Computed properties of MgAu2Al (P63/mmc)

The starting structure is that of MgAu2Ga (P6_3/mmc), with Ga replaced by Al.

Structure relaxed by PBE in a DFT program. Relaxed separately: the machine-learned potential MACE-MPA-0.

Computing times, on virtual CPUs of a shared Intel Xeon (Granite Rapids) server
Method | k-points | One run
PBE | 9×9×4 | 50 s on 1 CPU
r2SCAN+D3(BJ)-ATM | 9×9×4 | 2.7 min on 1 CPU
MACE-MPA-0 | n/a | under 1 s on 1 CPU
One run is the wall time to compute the 8-atom cell from scratch, at fixed geometry with those k-points, plus any analysis of its bands, orbitals and charges, which differs between methods.

The density of states is a broadened average over interpolated bands, and can be 20% or more from the value at the Fermi level itself. PBE: This metal's shear constants change too much with the k-mesh or smearing to give.

The crystal is hexagonal, P63/mmc (No. 194), with a = 4.412 Å, c = 8.713 Å. Its sites are Mg 2d (2/3, 1/3, 1/4); Al 2a (0, 0, 0); Au 4f (1/3, 2/3, 0.087).

At 0 K, PBE finds no imaginary vibration at the zone centre.

Property | PBE | MACE-MPA-0
Formation energy (eV/atom) | −0.523 | −0.491
Volume per atom (Å³) | 18.36 | 18.24
Bulk modulus (GPa) | 100 | 99
Density of states at E_F (states/eV per atom) | 0.22 | n/a
Highest phonon at Γ (cm⁻¹) | 270 | 269

It has no band gap in PBE.